Relaxed structures: SnPtSe4

Films of SnPtSe4 with (110) faces were cut to different thicknesses. Each has the bulk's composition, and bare surfaces. Indices refer to the conventional cell of the ordered crystal (Imma). On the cubic axes of the simpler crystal in which Sn and Pt aren't told apart, (110) is of the type {100}. The in-plane lattice was held at the bulk's, and all atoms relaxed.

The (110) surface of SnPtSe4 (Imma), 5.4 Å film, relaxed in PBE (VASP):
12
Lattice="7.6496 -0.0006 0 -0.0878 7.6491 0 0 0 16.0849" pbc="T T F"
Se 7.364 7.517 6.451
Se 3.948 3.905 6.58
Se 7.459 4.012 6.68
Pt 5.652 5.672 6.763
Se 3.906 7.451 6.838
Sn 5.74 2.04 7.017
Sn 0.203 7.515 9.068
Se 5.634 5.742 9.247
Pt 3.836 7.468 9.322
Se 2.243 1.606 9.405
Se 2.088 5.743 9.505
Se 5.748 1.552 9.634

The (110) surface of SnPtSe4 (Imma), 8.2 Å film, relaxed in PBE (VASP):
18
Lattice="7.6496 -0.0006 0 -0.0878 7.6491 0 0 0 18.8038" pbc="T T F"
Se 4.054 3.913 6.323
Se 7.411 7.506 6.65
Se 7.518 3.988 6.766
Pt 5.696 5.667 6.817
Se 3.929 7.496 6.843
Sn 5.781 2.017 6.963
Se 2.101 5.693 9.204
Se 5.609 5.761 9.255
Sn 0.021 7.542 9.402
Pt 3.846 7.541 9.402
Se 2.17 1.673 9.549
Se 5.678 1.74 9.6
Sn 1.998 5.417 11.841
Pt 2.082 1.767 11.987
Se 0.261 3.446 12.038
Se 3.763 7.587 11.961
Se 0.28 7.577 12.153
Se 3.725 3.521 12.481

The (110) surface of SnPtSe4 (Imma), 10.9 Å film, relaxed in PBE (VASP):
24
Lattice="7.6496 -0.0006 0 -0.0878 7.6491 0 0 0 21.5227" pbc="T T F"
Se 4.087 3.86 6.201
Se 7.399 7.413 6.645
Se 7.52 3.921 6.842
Pt 5.68 5.59 6.841
Sn 5.784 1.938 6.897
Se 3.906 7.421 6.892
Se 5.653 5.762 9.275
Se 2.1 5.7 9.366
Pt 3.87 7.523 9.445
Sn 0.073 7.554 9.403
Se 2.178 1.686 9.538
Se 5.701 1.727 9.527
Se 3.867 0.016 11.984
Se 3.867 3.539 11.996
Pt 2.034 1.775 12.078
Sn 2.021 5.629 12.12
Se 0.253 3.538 12.247
Se 0.144 7.634 12.156
Se 1.932 1.811 14.631
Sn 4.078 3.625 14.626
Pt 0.081 3.563 14.682
Se 6.041 5.384 14.681
Se 1.884 5.303 14.878
Se 6.018 1.95 15.322
